Relaxed structures: WMoIn2As2

Films of WMoIn2As2 were cut with (010) or (100) faces. Each has the bulk's composition, and bare surfaces. Indices refer to the conventional cell of the ordered crystal (C2/m). The in-plane lattice was held at the bulk's, and all atoms relaxed.

WMoIn2As2 (C2/m), relaxed in PBEsol (GPAW):
{"group": "C2/m", "cell": {"a": 9.858, "b": 3.332, "c": 6.77, "beta": 109.51}, "sites": [["As", "4i", 0.1294, 0.5, 0.8154], ["In", "4i", 0.1772, 0.5, 0.3216], ["Mo", "2a", 0, 0, 0], ["W", "2c", 0, 0, 0.5]]}

The (010) surface of WMoIn2As2 (C2/m), 8.3 Å film, relaxed in PBEsol (GPAW):
30
Lattice="6.7702 -0.0047 0 -3.2853 9.2948 0 0 0 19.6603" pbc="T T F"
In -0.006 2.403 5.724
In 3.491 6.887 5.724
As 1.577 0.024 6.448
As 1.908 9.266 6.448
In 3.436 2.445 6.98
Mo -1.643 4.647 7.029
In 0.049 6.845 6.98
W 1.742 4.645 7.239
W 3.385 -0.002 8.294
As -0.06 3.244 8.313
As 3.544 6.047 8.313
Mo 0 0 8.44
As 4.988 1.392 9.83
In 1.852 1.792 9.83
Mo -1.643 4.647 9.83
W 1.742 4.645 9.83
In 1.633 7.499 9.83
As -1.503 7.898 9.83
Mo 0 0 11.22
As -0.06 3.244 11.347
As 3.544 6.047 11.347
W 3.385 -0.002 11.366
W 1.742 4.645 12.421
Mo -1.643 4.647 12.632
In 3.436 2.445 12.68
In 0.049 6.845 12.68
As 1.577 0.024 13.212
As 1.908 9.266 13.212
In -0.006 2.403 13.936
In 3.491 6.887 13.936
